Crystal record: RbNiMo2O8 (P-3m1)

The starting structure is that of KFeMo2O8 (P-3m1), with Fe replaced by Ni, and K replaced by Rb.

VASP relaxed the atoms and the lattice in PBE+U, with PBE PAW potentials (O, Ni_pv, Rb_sv, Mo_pv), a 520 eV cutoff, Gaussian smearing of 0.05 eV, U = 6.2 eV on Ni d, U = 4.38 eV on Mo d and 5×5×3 k-points along the computed cell's own vectors. r2SCAN was run once at that geometry, with no U, from the same starting spins. The spins are collinear and spin–orbit coupling is left out, so no moment has an orbital part. An atom's moment is the part within a sphere round it, so the atoms' moments needn't add up to the cell's. In a test, such moments on V to Ni lay typically 0.2 to 0.4 μB from measured ordered moments. In a test, a search of spin orders like the one below ended with antiparallel spins for three in four known antiferromagnets, and with parallel ones for seven in eight ferromagnets.

Computing times, on virtual CPUs of a shared Intel Xeon server
Method | k-points | Work | Runs | Total CPU time
PBE+U (VASP) | 5×5×3 | 1 cell of 12 atoms, relaxed | 17 | 24 h
r2SCAN (VASP) | 5×5×3 | 1 cell of 12 atoms, fixed geometry | 1 | 13 min
A total includes any relaxation, mostly from another method's geometry, and further runs for band edges, spin states, other properties or references, whose cells and meshes can differ.

In a metal, r2SCAN tends to overstate moments. The PBE+U formation energy is against the pure elements, each relaxed by the same method but with no U on Ni or Mo. It includes the fitted corrections of Wang et al. (2021) that the Materials Project uses: −0.687 eV for each O, −2.541 eV for each Ni and −3.202 eV for each Mo. In a test on known compounds, such values lay typically 0.05 eV per atom from measured enthalpies, and over 0.18 in one case of ten. It doesn't show whether the crystal is stable against other compounds.

Property | Method and value
Net spin moment of the 12-atom cell | PBE+U gives 1.00 μB, r2SCAN gives 1.00 μB
Formation energy | PBE+U gives −1.857 eV/atom
Volume | PBE+U gives 18.50 Å³ per atom

In PBE+U the state given has parallel spins, and no gap or one of under 0.1 eV. Its spins started with sizes of 1 μB on Ni and 1 μB on Mo. The crystal was first relaxed from a start with parallel spins, and two other patterns of signs were then tried at that geometry. The first state is the one given. The nearest other had antiparallel spins that cancel, and lay within 1 meV per atom of Ni of it, above or below. So small a difference leaves the true order open. The relaxation kept the symmetry of the atoms and their starting spins. Any distortions of under 0.02 Å were then averaged out.

The crystal is trigonal (P-3m1). Its 12-atom cell in JSON:
{"lattice_angstrom": [[5.79, 0.0, 0.0], [-2.895, 5.0142, 0.0], [0.0, 0.0, 7.6487]], "species": ["O", "O", "O", "O", "O", "O", "O", "O", "Ni", "Rb", "Mo", "Mo"], "fractional": [[0.6667, 0.3333, 0.9504], [0.3333, 0.6667, 0.0496], [0.8371, 0.6742, 0.6558], [0.3258, 0.1629, 0.6558], [0.1629, 0.8371, 0.3442], [0.1629, 0.3258, 0.3442], [0.8371, 0.1629, 0.6558], [0.6742, 0.8371, 0.3442], [0.0, 0.0, 0.5], [0.0, 0.0, 0.0], [0.6667, 0.3333, 0.7239], [0.3333, 0.6667, 0.2761]]}

Spin moments in μB, in the same order of atoms:
PBE+U: −0.05 −0.05 −0.11 −0.11 −0.11 −0.11 −0.11 −0.11 1.72 0.00 0.12 0.12
r2SCAN: 0.00 0.00 −0.05 −0.05 −0.05 −0.05 −0.05 −0.05 1.24 0.00 0.06 0.06